Computed properties of CoNi4Cu2 (C2/m)

CoNi4Cu2 was built from Co5Cu2 (C2/m; itself made from Co by substitution) by replacing 80% of the Co by Ni in an ordered pattern.

How was it computed?
We optimised the atoms and lattice with plane-wave PBEsol, keeping the symmetry. For comparison we relaxed it with the machine-learned potential PET-OMat-S and r2SCAN.

Computing times, on virtual CPUs of a shared AMD EPYC server
Method | k-points | One run
PBEsol | 14×14×6 | 1.9 min on 2 CPUs
r2SCAN | 14×14×6 | 2 min on 2 CPUs
HSE06 | 11×11×5 | 2.3 min on 16 CPUs
PET-OMat-S | n/a | under 1 s on 1 CPU
PBEsol+DMFT (w2dynamics) | 14×14×6 | not given
One run is the wall time to compute the 7-atom cell from scratch, at fixed geometry with those k-points, plus any analysis of its bands, orbitals and charges, which differs between methods. DMFT's k-points and times are for primitive cells, which can have fewer atoms, and one run covers its bands and all the iterations of its loop.

The density of states is a broadened average over interpolated bands, and can be 20% or more from the value at the Fermi level itself. The spins were started parallel, and another order may lie lower.

What does the calculation predict?
Formation energy (eV/atom): PBEsol gives 0.035, PET-OMat-S gives 0.032, r2SCAN gives 0.044
Spin moment per atom (μB): PBEsol gives 0.52, r2SCAN gives 0.62
Volume per atom (Å³): PBEsol gives 10.62, PET-OMat-S gives 11.03, r2SCAN gives 10.80
Bulk modulus (GPa): PET-OMat-S gives 187
Density of states within 0.4 eV of E_F (states/eV per atom): PBEsol gives 1.20, r2SCAN gives 0.94

It has no band gap in PBEsol, and the states at the Fermi level are mainly Ni d and Co d. Dynamical mean-field theory (PBEsol+DMFT in w2dynamics; U = 7.3 eV and J = 0.88 eV on Co d; U = 8.5 eV and J = 0.93 eV on Ni d) describes the paramagnet at 600 K. Such results depend on U and J. The paramagnet is a metal whose quasiparticles are damped, so its mass enhancement is rough. It has a mass enhancement of 2.5 and unscreened d moments of up to 1.2 μB.

What is known of its stability?
At 0 K, PET-OMat-S finds no imaginary vibration in a supercell of 28 atoms. In PBEsol it is unstable against its elements.

Where are the atoms?
{"space_group": "C2/m (No. 12)", "abc_angstrom": [10.728, 2.467, 6.055], "angles": [90, 111.86, 90], "sites": [["Co", "2a", 0, 0, 0], ["Ni", "4i", 0.7129, 0, 0.1383], ["Ni", "4i", 0.4282, 0, 0.2813], ["Cu", "4i", 0.1421, 0, 0.4294]]}